Relaxed structures: Tl2VF6

In Tl2VF6, a fraction x of the F atoms was replaced by Cl. Every composition used one cell of 9 atoms with 6 of these sites, and the atoms and the lattice relaxed.

Tl2VF6 (Fm-3m), spin-polarized, unstable to distortion according to a learned potential, relaxed in r2SCAN (VASP):
{"group": "Fm-3m", "cell": {"a": 8.485}, "sites": [["F", "24e", 0, 0, 0.2184], ["Tl", "8c", 0.25, 0.25, 0.25], ["V", "4a", 0, 0, 0]]}

Tl2VF6 (Fm-3m), spin-polarized, unstable to distortion according to a learned potential, relaxed in PBEsol (GPAW):
{"group": "Fm-3m", "cell": {"a": 8.463}, "sites": [["F", "24e", 0, 0, 0.2193], ["Tl", "8c", 0.25, 0.25, 0.25], ["V", "4a", 0, 0, 0]]}

Tl2VClF5 (I4mm), spin-polarized, unstable to distortion according to a learned potential, relaxed in PBEsol (GPAW):
{"group": "I4mm", "cell": {"a": 6.251, "c": 8.542}, "sites": [["Cl", "2a", 0, 0, 0.7331], ["F", "2a", 0, 0, 0.2252], ["F", "8c", 0.2085, 0.2085, 0.0052], ["Tl", "4b", 0, 0.5, 0.2564], ["V", "2a", 0, 0, 0.008]]}

Tl2VCl3F3 (Fmm2), spin-polarized, unstable to distortion according to a learned potential, relaxed in PBEsol (GPAW):
{"group": "Fmm2", "cell": {"a": 8.398, "b": 9.614, "c": 9.821}, "sites": [["Cl", "4a", 0, 0, 0.2335], ["Cl", "8c", 0, 0.244, 0.9922], ["F", "4a", 0, 0, 0.8027], ["F", "8d", 0.212, 0, 0.0001], ["Tl", "8b", 0.25, 0.25, 0.2441], ["V", "4a", 0, 0, 0.991]]}

Tl2VCl5F (I4mm), spin-polarized, relaxed in PBEsol (GPAW):
{"group": "I4mm", "cell": {"a": 7.004, "c": 8.777}, "sites": [["Cl", "2a", 0, 0, 0.7505], ["Cl", "8c", 0.2351, 0.2351, 0.0056], ["F", "2a", 0, 0, 0.2103], ["Tl", "4b", 0, 0.5, 0.2547], ["V", "2a", 0, 0, 0.0073]]}

Tl2VCl6 (Fm-3m), spin-polarized, unstable to distortion according to a learned potential, relaxed in PBEsol (GPAW):
{"group": "Fm-3m", "cell": {"a": 9.571}, "sites": [["Cl", "24e", 0, 0, 0.2398], ["Tl", "8c", 0.25, 0.25, 0.25], ["V", "4a", 0, 0, 0]]}
